Relaxed structures: BaFe2Al9

In BaFe2Al9, one Fe atom in 4 was replaced by Cr, Co or Ga. All runs used one cell of 24 atoms, in which the atoms and the lattice relaxed.

BaFe2Al9 (P6/mmm), relaxed in PBE (VASP):
{"group": "P6/mmm", "cell": {"a": 8.003, "c": 3.937}, "sites": [["Al", "3f", 0, 0.5, 0], ["Al", "6m", 0.2163, 0.4327, 0.5], ["Ba", "1a", 0, 0, 0], ["Fe", "2c", "1/3", "2/3", 0]]}

Cr substituting for Fe in BaFe2Al9 (P6/mmm), 1 in 4, spin-polarized, relaxed in PBE (VASP):
{"group": "P3m1", "cell": {"a": 8.083, "c": 7.86}, "sites": [["Al", "3d", 0.0928, 0.5464, 0.748], ["Al", "3d", 0.0931, 0.5466, 0.2527], ["Al", "3d", 0.1635, 0.3271, 0.0005], ["Al", "3d", 0.1658, 0.3317, 0.5004], ["Al", "3d", 0.2323, 0.1161, 0.2517], ["Al", "3d", 0.2326, 0.1163, 0.7491], ["Ba", "1c", "2/3", "1/3", 0.5009], ["Ba", "1c", "2/3", "1/3", 0.9999], ["Cr", "1b", "1/3", "2/3", 0.0001], ["Fe", "1a", 0, 0, 0.0002], ["Fe", "1a", 0, 0, 0.5007], ["Fe", "1b", "1/3", "2/3", 0.5006]]}

Co substituting for Fe in BaFe2Al9 (P6/mmm), 1 in 4, relaxed in PBE (VASP):
{"group": "P-6m2", "cell": {"a": 7.984, "c": 7.889}, "sites": [["Al", "3j", 0.5003, 0.0005, 0], ["Al", "3k", 0.5001, 0.0001, 0.5], ["Al", "6n", 0.2163, 0.4326, 0.2487], ["Al", "6n", 0.4321, 0.216, 0.2511], ["Ba", "1a", 0, 0, 0], ["Ba", "1b", 0, 0, 0.5], ["Co", "1e", "2/3", "1/3", 0], ["Fe", "1c", "1/3", "2/3", 0], ["Fe", "1d", "1/3", "2/3", 0.5], ["Fe", "1f", "2/3", "1/3", 0.5]]}

Ga substituting for Fe in BaFe2Al9 (P6/mmm), 1 in 4, relaxed in PBE (VASP):
{"group": "P-6m2", "cell": {"a": 8.024, "c": 8.073}, "sites": [["Al", "3j", 0.0129, 0.5065, 0], ["Al", "3k", 0.0032, 0.5016, 0.5], ["Al", "6n", 0.218, 0.436, 0.2503], ["Al", "6n", 0.4225, 0.2112, 0.2675], ["Ba", "1a", 0, 0, 0], ["Ba", "1b", 0, 0, 0.5], ["Fe", "1c", "1/3", "2/3", 0], ["Fe", "1d", "1/3", "2/3", 0.5], ["Fe", "1f", "2/3", "1/3", 0.5], ["Ga", "1e", "2/3", "1/3", 0]]}
